Relaxed structures: MgSiO3

In MgSiO3, one O atom in 18 (site 2 of 3) was replaced by N, F or Cl. All runs used one cell of 30 atoms, in which the atoms and the lattice relaxed.

N substituting for O (site 2 of 3) in MgSiO3 (C2/m), 1 in 18, spin-polarized, relaxed in LDA (VASP):
30
Lattice="2.8771 5.6179 0.0038 -1.4417 1.1558 6.0798 5.756 -5.6188 -0.0075" pbc="T T T"
O 4.303 -4.131 0.224
O 1.445 1.478 0.229
O 4.323 1.463 0.225
Si 5.755 -4.243 1.1
Si 2.881 1.371 1.116
Si 5.752 1.38 1.132
O 0.002 -0.07 1.777
O 2.881 -0.069 1.809
O 5.75 -0.062 1.811
Mg 1.436 -1.409 1.948
Mg 4.322 -1.411 1.936
Mg 7.193 -1.408 1.925
O 5.744 -2.907 2.033
O 2.891 2.713 2.039
O 2.876 -2.894 2.055
O 4.347 -1.56 4.021
O 4.276 4.028 4.039
N 1.444 4.086 4.022
Mg 0.017 2.53 4.132
Mg 2.862 2.499 4.119
Mg 5.745 2.577 4.142
O 1.43 1.17 4.224
O 4.324 1.214 4.244
O 4.308 -4.33 4.347
Si 4.321 -0.215 4.946
Si 1.428 -0.241 4.956
Si 1.435 5.454 5.01
O 2.878 -0.33 5.827
O 5.731 -0.294 5.87
O 2.893 5.317 5.881

F substituting for O (site 2 of 3) in MgSiO3 (C2/m), 1 in 18, relaxed in LDA (VASP):
30
Lattice="2.9504 5.5254 0.0114 -1.4739 1.1422 6.0756 5.8951 -5.5225 -0.0114" pbc="T T T"
O 4.411 -4.066 0.234
O 1.456 1.456 0.231
O 4.453 1.454 0.232
Si 5.887 -4.164 1.088
Si 2.954 1.406 1.086
Si 5.901 1.356 1.129
Mg 7.34 -1.4 1.843
O 2.961 -0.027 1.802
O 2.935 5.419 1.763
Mg 1.51 -1.374 1.925
Mg 4.414 -1.367 1.904
O 5.902 -0.067 1.852
O 2.966 -2.837 2.05
O 5.889 -2.857 2.068
O 2.933 2.712 2.075
O 4.429 -1.577 3.986
O 1.476 -1.527 3.983
F 1.472 4.004 4.036
Mg -0.069 2.439 4.144
Mg 3.005 2.505 4.125
Mg 5.903 2.499 4.129
O 4.432 1.204 4.165
O 1.489 1.263 4.212
O 7.347 1.135 4.403
Si 1.518 -0.182 4.907
Si 4.386 -0.216 4.885
Si 1.475 5.346 5.348
O 2.957 -0.282 5.777
O 0.175 -0.288 5.873
O 5.717 -0.31 5.867

Cl substituting for O (site 2 of 3) in MgSiO3 (C2/m), 1 in 18, relaxed in LDA (VASP):
30
Lattice="2.9604 5.5604 0.0319 -1.4826 1.1745 6.2811 5.9306 -5.565 -0.0321" pbc="T T T"
O 4.349 -4.038 0.227
O 1.525 1.542 0.282
O 4.46 1.451 0.295
Si 5.9 -4.176 0.925
Si 2.982 1.41 1.159
Si 5.9 1.363 1.196
O 2.944 5.316 1.342
Mg 7.29 -1.546 1.744
O 5.932 -0.092 1.868
O 2.959 -0.02 1.897
Mg 1.554 -1.421 2.044
Mg 4.416 -1.374 1.992
O 5.863 -3.008 2.079
O 2.98 2.709 2.163
O 5.942 2.67 2.186
O 4.446 -1.57 4.094
O 1.489 -1.541 4.129
Cl 1.515 4.231 4.11
Mg -0.073 2.43 4.233
Mg 3.045 2.417 4.224
O 1.469 1.21 4.305
O 4.504 1.191 4.278
Mg 5.918 2.555 4.311
O 4.426 -4.198 4.891
Si 4.43 -0.22 5.025
Si 1.527 -0.202 5.083
O 2.991 -0.257 5.909
Si 1.518 5.637 5.95
O 5.684 -0.263 6.08
O 0.281 -0.219 6.159
